W3HfSe6Te2 (P-6m2)

W3HfSe6Te2 was modelled from W3MoSe6Te2 (P-6m2; itself made from WSe2 by substitution) by replacing Mo by Hf.

Method
rev-vdW-DF2: plane-wave DFT (VASP), gave the structure

Computing times, on virtual CPUs of a shared server
Method | k-points | One run
rev-vdW-DF2 (VASP) | 11×11×1 | not given
r2SCAN (GPAW) | 11×11×1 | 3.1 min on 4 CPUs
HSE06 (VASP) | 6×6×1 | not given
One run is the wall time to compute the 12-atom cell from scratch, at fixed geometry with those k-points, plus any analysis of its bands, orbitals and charges, which differs between methods.

The density of states is a broadened average over interpolated bands, and can be 20% or more from the value at the Fermi level itself.

Properties
Formation energy (eV/atom): rev-vdW-DF2 gives −0.537
Volume per atom (Å³): rev-vdW-DF2 gives 22.66
Density of states within 0.4 eV of E_F (states/eV per atom): rev-vdW-DF2 gives 0.19

It has no band gap in rev-vdW-DF2, and the states at the Fermi level are mainly Hf d, W d and Se p.

Structure
The crystal is hexagonal (P-6m2). Its primitive cell in POSCAR format:
W3HfSe6Te2
1.0
1.723 -2.9843 0
1.723 2.9843 0
0 0 26.4375
Se Hf Te W
6 1 2 3
Direct
0.6667 0.3333 0.0658
0.6667 0.3333 0.9342
0.3333 0.6667 0.6791
0.6667 0.3333 0.5619
0.3333 0.6667 0.3209
0.6667 0.3333 0.4381
0.3333 0.6667 0
0.3333 0.6667 0.8111
0.3333 0.6667 0.1889
0.6667 0.3333 0.7402
0.3333 0.6667 0.5
0.6667 0.3333 0.2598